Relaxed structures: Pb2ScTaO6

Hydrostatic pressure was applied to Pb2ScTaO6. The atoms and the lattice relaxed at each pressure.

Pb2ScTaO6 (P4/mmm), at 2 GPa, relaxed in r2SCAN (VASP):
{"group": "P4/mmm", "cell": {"a": 4.042, "c": 8.162}, "sites": [["O", "2e", 0, 0.5, 0.5], ["O", "2f", 0, 0.5, 0], ["O", "2h", 0.5, 0.5, 0.2603], ["Pb", "2g", 0, 0, 0.2199], ["Sc", "1c", 0.5, 0.5, 0], ["Ta", "1d", 0.5, 0.5, 0.5]]}

Pb2ScTaO6 (P4/mmm), at 2 GPa, relaxed in PBE (VASP):
{"group": "P4/mmm", "cell": {"a": 4.069, "c": 8.225}, "sites": [["O", "2e", 0, 0.5, 0.5], ["O", "2f", 0, 0.5, 0], ["O", "2h", 0.5, 0.5, 0.2604], ["Pb", "2g", 0, 0, 0.22], ["Sc", "1c", 0.5, 0.5, 0], ["Ta", "1d", 0.5, 0.5, 0.5]]}

Pb2ScTaO6 (P4/mmm), at 4 GPa, relaxed in PBE (VASP):
{"group": "P4/mmm", "cell": {"a": 4.054, "c": 8.188}, "sites": [["O", "2e", 0, 0.5, 0.5], ["O", "2f", 0, 0.5, 0], ["O", "2h", 0.5, 0.5, 0.26], ["Pb", "2g", 0, 0, 0.2202], ["Sc", "1c", 0.5, 0.5, 0], ["Ta", "1d", 0.5, 0.5, 0.5]]}
